Relaxed structures: Al2Se3

One point defect at a time was put into Al2Se3: Se vacancy (site 1 of 3); Se vacancy (site 2 of 3). The perfect cell has 30 atoms. Its lattice was held, and the atoms relaxed.

Al2Se3 (Cc), relaxed in PBEsol (GPAW):
{"group": "Cc", "cell": {"a": 11.664, "b": 6.7, "c": 7.327, "beta": 121.02}, "sites": [["Al", "4a", 0.3001, 0.4336, 0.8844], ["Al", "4a", 0.4588, 0.0958, 0.3723], ["Se", "4a", 0.0079, 0.0836, 0.0126], ["Se", "4a", 0.1613, 0.3985, 0.4955], ["Se", "4a", 0.322, 0.0805, 0.9852]]}

A neutral Se vacancy (site 1 of 3) in Al2Se3 (Cc), 30-atom cell, relaxed in PBEsol (GPAW):
29
Lattice="-3.7699 0 6.2824 7.8942 0 6.271 -5.8321 10.0495 0.0057" pbc="T T T"
Al -3.826 7.18 2.319
Al -1.819 4.065 2.357
Se 0.044 2.692 3.13
Se -3.963 9.477 3.109
Se -1.922 6.218 3.283
Al -3.761 2.775 5.417
Al 2.13 6.022 5.452
Al -5.416 6.668 5.543
Al -4.044 8.981 5.532
Al 0.082 9.546 5.524
Al 0.252 2.853 5.582
Se 3.74 0.308 6.235
Se -0.016 0.502 6.237
Se -5.544 4.26 6.209
Se 0.105 7.191 6.188
Se -7.689 7.435 6.197
Se 2.204 3.877 6.344
Se -1.797 3.974 6.251
Se -3.939 0.675 6.406
Al 0.204 7.339 8.618
Al 4.082 0.413 8.658
Al 0.113 0.624 8.665
Al -1.674 3.779 8.7
Se 4.043 2.816 9.243
Se -1.826 6.149 9.299
Se 2.1 6.048 9.418
Se -3.795 9.346 9.372
Se 0.266 2.779 9.511
Se 0.185 9.488 9.51

A neutral Se vacancy (site 2 of 3) in Al2Se3 (Cc), 30-atom cell, relaxed in PBEsol (GPAW):
29
Lattice="-3.7699 0 6.2824 7.8942 0 6.271 -5.8321 10.0495 0.0057" pbc="T T T"
Al -1.787 4.054 2.366
Al -3.801 7.229 2.404
Se -3.972 9.635 2.987
Se 0.045 2.637 3.085
Se -1.956 6.167 3.354
Al 3.924 0.667 3.529
Al -3.672 2.715 5.45
Al 2.008 5.937 5.432
Al -5.715 6.367 5.531
Al -4.385 9.914 5.464
Al 0.413 2.383 5.617
Al 0.241 9.474 5.638
Se 3.954 0.584 6.147
Se 2.326 3.735 6.07
Se -1.612 3.733 6.205
Se -5.613 4.007 6.212
Se -0.019 7.106 6.172
Se -7.819 7.348 6.229
Se -3.64 0.529 6.259
Se -4.072 7.757 6.398
Al 0.11 7.287 8.591
Al 4.068 0.536 8.732
Al -1.68 3.705 8.674
Se 0.479 2.793 8.996
Se 4.029 2.888 9.283
Se -1.898 6.096 9.266
Se 0.234 9.515 9.288
Se 2.061 6.072 9.37
Se -3.741 9.332 9.458
